Computed properties of Ba2TiRuO6 (P4/mmm)

This crystal was modelled from Sr2TiRuO6 (I4/m; itself made from SrTiO3 by substitution) by replacing Sr by Ba, then relaxing it anew from a structure of space group P4/mmm.

How was it computed?
The geometry is from PBE (VASP, 520 eV cutoff) under symmetry constraints. Single-point runs followed with the hybrid HSE06 (our DFT code). Values from the machine-learned potential SevenNet-l3i5 follow a separate relaxation.

Computing times, on virtual CPUs of a shared Intel Xeon (Granite Rapids) server
Method | k-points | One run
PBE (VASP) | 8×8×4 | not given
r2SCAN (our DFT code) | 8×8×4 | 5.1 min on 1 CPU
HSE06 (our DFT code) | 5×5×2 | 3.8 min on 2 CPUs
SevenNet-l3i5 | n/a | under 1 s on 1 CPU
One run is the wall time to compute the 10-atom cell from scratch, at fixed geometry with those k-points, plus any analysis of its bands, orbitals and charges, which differs between methods.

Bulk Ba2TiRuO6 (P4/mmm) was computed with parallel spins. At its relaxed geometry under PBE, one antiparallel start ends within 15 meV per magnetic atom, so the true order is left open.

Where are the atoms?
The crystal is tetragonal (P4/mmm). Its primitive cell in POSCAR format:
Ba2TiRuO6
1.0
4.0189 0 0
0 4.0189 0
0 0 8.1175
O Ti Ba Ru
6 1 2 1
Direct
0 0 0.7459
0 0 0.2541
0.5 0 0.5
0.5 0 0
0 0.5 0.5
0 0.5 0
0 0 0.5
0.5 0.5 0.7481
0.5 0.5 0.2519
0 0 0

What does the calculation predict?
Method | Formation energy (eV/atom) | Spin moment per atom (μB) | Volume per atom (Å³) | Bulk modulus (GPa)
PBE | −2.425 | 0.07 | 13.11 | n/a
HSE06 | n/a | 0.20 | n/a | n/a
SevenNet-l3i5 | −2.403 | n/a | 13.24 | 156

It has no band gap in PBE, and the states at the Fermi level are mainly Ru d and O p. With 11×11×5 k-points in place of 8×8×4, PBE gives a spin moment per atom of 0.12 μB.

What is known of its stability?
At 0 K, SevenNet-l3i5 finds it unstable, with imaginary vibration at the zone centre (down to 212i cm⁻¹). In PBE another structure, of space group Fm-3m, lies 16 meV/atom lower.